Relaxed structures: Sc6As2PSe3

In Sc6As2PSe3, every P atom was replaced by Sb or Bi. Each began in the structure of Sc6As2PSe3, and the atoms and the lattice relaxed within its symmetry.

Sc6As2PSe3 (C2/m), relaxed in BEEF-vdW (VASP):
{"group": "C2/m", "cell": {"a": 12.216, "b": 5.457, "c": 7.724, "beta": 108.3}, "sites": [["As", "4i", 0.1686, 0, 0.3339], ["P", "2b", 0, 0.5, 0], ["Sc", "2a", 0, 0, 0], ["Sc", "2c", 0, 0, 0.5], ["Sc", "4i", 0.1614, 0.5, 0.8379], ["Sc", "4i", 0.1622, 0.5, 0.3248], ["Se", "2d", 0, 0.5, 0.5], ["Se", "4i", 0.1666, 0, 0.8334]]}

Sc6As2PSe3 (C2/m), relaxed in r2SCAN+SOC (our DFT code):
{"group": "C2/m", "cell": {"a": 12.155, "b": 5.429, "c": 7.685, "beta": 108.3}, "sites": [["As", "4i", 0.1682, 0, 0.3336], ["P", "2b", 0, 0.5, 0], ["Sc", "2a", 0, 0, 0], ["Sc", "2c", 0, 0, 0.5], ["Sc", "4i", 0.1622, 0.5, 0.837], ["Sc", "4i", 0.1631, 0.5, 0.3265], ["Se", "2d", 0, 0.5, 0.5], ["Se", "4i", 0.1666, 0, 0.8335]]}

Sc6As2PSe3 (C2/m), relaxed in HISS+SOC (our DFT code):
{"group": "C2/m", "cell": {"a": 12.104, "b": 5.402, "c": 7.655, "beta": 108.3}, "sites": [["As", "4i", 0.1683, 0, 0.3337], ["P", "2b", 0, 0.5, 0], ["Sc", "2a", 0, 0, 0], ["Sc", "2c", 0, 0, 0.5], ["Sc", "4i", 0.162, 0.5, 0.8369], ["Sc", "4i", 0.1628, 0.5, 0.3261], ["Se", "2d", 0, 0.5, 0.5], ["Se", "4i", 0.1666, 0, 0.8335]]}

Sc6As2PSe3 (C2/m), relaxed in AM05 (SIESTA):
{"group": "C2/m", "cell": {"a": 12.052, "b": 5.382, "c": 7.618, "beta": 108.31}, "sites": [["As", "4i", 0.1685, 0, 0.3338], ["P", "2b", 0, 0.5, 0], ["Sc", "2a", 0, 0, 0], ["Sc", "2c", 0, 0, 0.5], ["Sc", "4i", 0.1617, 0.5, 0.8378], ["Sc", "4i", 0.1625, 0.5, 0.3253], ["Se", "2d", 0, 0.5, 0.5], ["Se", "4i", 0.1666, 0, 0.8333]]}

Sc6SbAs2Se3 (C2/m), relaxed in PBEsol (our DFT code):
{"group": "C2/m", "cell": {"a": 12.227, "b": 5.478, "c": 7.735, "beta": 108.33}, "sites": [["As", "4i", 0.1623, 0, 0.3322], ["Sb", "2b", 0, 0.5, 0], ["Sc", "2a", 0, 0, 0], ["Sc", "2c", 0, 0, 0.5], ["Sc", "4i", 0.1741, 0.5, 0.8254], ["Sc", "4i", 0.1743, 0.5, 0.3472], ["Se", "2d", 0, 0.5, 0.5], ["Se", "4i", 0.1673, 0, 0.833]]}

Sc6SbAs2Se3 (C2/m), relaxed in BEEF-vdW (VASP):
{"group": "C2/m", "cell": {"a": 12.446, "b": 5.578, "c": 7.877, "beta": 108.35}, "sites": [["As", "4i", 0.1624, 0, 0.3324], ["Sb", "2b", 0, 0.5, 0], ["Sc", "2a", 0, 0, 0], ["Sc", "2c", 0, 0, 0.5], ["Sc", "4i", 0.1742, 0.5, 0.8247], ["Sc", "4i", 0.1746, 0.5, 0.3475], ["Se", "2d", 0, 0.5, 0.5], ["Se", "4i", 0.1674, 0, 0.833]]}

Sc6SbAs2Se3 (C2/m), relaxed in r2SCAN+SOC (our DFT code):
{"group": "C2/m", "cell": {"a": 12.373, "b": 5.544, "c": 7.829, "beta": 108.34}, "sites": [["As", "4i", 0.1629, 0, 0.3327], ["Sb", "2b", 0, 0.5, 0], ["Sc", "2a", 0, 0, 0], ["Sc", "2c", 0, 0, 0.5], ["Sc", "4i", 0.174, 0.5, 0.3469], ["Sc", "4i", 0.1742, 0.5, 0.8258], ["Se", "2d", 0, 0.5, 0.5], ["Se", "4i", 0.1673, 0, 0.8327]]}

Sc6SbAs2Se3 (C2/m), relaxed in HISS+SOC (our DFT code):
{"group": "C2/m", "cell": {"a": 12.32, "b": 5.518, "c": 7.799, "beta": 108.34}, "sites": [["As", "4i", 0.1627, 0, 0.3326], ["Sb", "2b", 0, 0.5, 0], ["Sc", "2a", 0, 0, 0], ["Sc", "2c", 0, 0, 0.5], ["Sc", "4i", 0.1742, 0.5, 0.347], ["Sc", "4i", 0.1743, 0.5, 0.8257], ["Se", "2d", 0, 0.5, 0.5], ["Se", "4i", 0.1674, 0, 0.8327]]}

Sc6SbAs2Se3 (C2/m), relaxed in HSE06 (our DFT code):
{"group": "C2/m", "cell": {"a": 12.333, "b": 5.524, "c": 7.807, "beta": 108.33}, "sites": [["As", "4i", 0.1626, 0, 0.3325], ["Sb", "2b", 0, 0.5, 0], ["Sc", "2a", 0, 0, 0], ["Sc", "2c", 0, 0, 0.5], ["Sc", "4i", 0.1742, 0.5, 0.8256], ["Sc", "4i", 0.1743, 0.5, 0.3471], ["Se", "2d", 0, 0.5, 0.5], ["Se", "4i", 0.1674, 0, 0.8328]]}

Sc6BiAs2Se3 (C2/m), relaxed in PBEsol (our DFT code):
{"group": "C2/m", "cell": {"a": 12.271, "b": 5.508, "c": 7.772, "beta": 108.36}, "sites": [["As", "4i", 0.1607, 0, 0.3316], ["Bi", "2b", 0, 0.5, 0], ["Sc", "2a", 0, 0, 0], ["Sc", "2c", 0, 0, 0.5], ["Sc", "4i", 0.1765, 0.5, 0.8225], ["Sc", "4i", 0.1767, 0.5, 0.3517], ["Se", "2d", 0, 0.5, 0.5], ["Se", "4i", 0.1676, 0, 0.8331]]}

Sc6BiAs2Se3 (C2/m), relaxed in BEEF-vdW (VASP):
{"group": "C2/m", "cell": {"a": 12.499, "b": 5.615, "c": 7.919, "beta": 108.37}, "sites": [["As", "4i", 0.1606, 0, 0.3317], ["Bi", "2b", 0, 0.5, 0], ["Sc", "2a", 0, 0, 0], ["Sc", "2c", 0, 0, 0.5], ["Sc", "4i", 0.1769, 0.5, 0.8213], ["Sc", "4i", 0.1774, 0.5, 0.3528], ["Se", "2d", 0, 0.5, 0.5], ["Se", "4i", 0.1679, 0, 0.8331]]}

Sc6BiAs2Se3 (C2/m), relaxed in r2SCAN+SOC (our DFT code):
{"group": "C2/m", "cell": {"a": 12.412, "b": 5.57, "c": 7.86, "beta": 108.37}, "sites": [["As", "4i", 0.1614, 0, 0.3322], ["Bi", "2b", 0, 0.5, 0], ["Sc", "2a", 0, 0, 0], ["Sc", "2c", 0, 0, 0.5], ["Sc", "4i", 0.1763, 0.5, 0.3512], ["Sc", "4i", 0.1766, 0.5, 0.823], ["Se", "2d", 0, 0.5, 0.5], ["Se", "4i", 0.1676, 0, 0.8329]]}

Sc6BiAs2Se3 (C2/m), relaxed in HISS+SOC (our DFT code):
{"group": "C2/m", "cell": {"a": 12.358, "b": 5.546, "c": 7.829, "beta": 108.36}, "sites": [["As", "4i", 0.1612, 0, 0.332], ["Bi", "2b", 0, 0.5, 0], ["Sc", "2a", 0, 0, 0], ["Sc", "2c", 0, 0, 0.5], ["Sc", "4i", 0.1764, 0.5, 0.3514], ["Sc", "4i", 0.1765, 0.5, 0.8228], ["Se", "2d", 0, 0.5, 0.5], ["Se", "4i", 0.1679, 0, 0.833]]}

Sc6BiAs2Se3 (C2/m), relaxed in HSE06 (our DFT code):
{"group": "C2/m", "cell": {"a": 12.375, "b": 5.556, "c": 7.841, "beta": 108.35}, "sites": [["As", "4i", 0.1611, 0, 0.3319], ["Bi", "2b", 0, 0.5, 0], ["Sc", "2a", 0, 0, 0], ["Sc", "2c", 0, 0, 0.5], ["Sc", "4i", 0.1765, 0.5, 0.8226], ["Sc", "4i", 0.1765, 0.5, 0.3515], ["Se", "2d", 0, 0.5, 0.5], ["Se", "4i", 0.1679, 0, 0.833]]}

Sc6BiAs2Se3 (C2/m), relaxed in AM05 (SIESTA):
{"group": "C2/m", "cell": {"a": 12.314, "b": 5.528, "c": 7.803, "beta": 108.39}, "sites": [["As", "4i", 0.1607, 0, 0.3318], ["Bi", "2b", 0, 0.5, 0], ["Sc", "2a", 0, 0, 0], ["Sc", "2c", 0, 0, 0.5], ["Sc", "4i", 0.1767, 0.5, 0.8221], ["Sc", "4i", 0.1767, 0.5, 0.352], ["Se", "2d", 0, 0.5, 0.5], ["Se", "4i", 0.1677, 0, 0.8332]]}
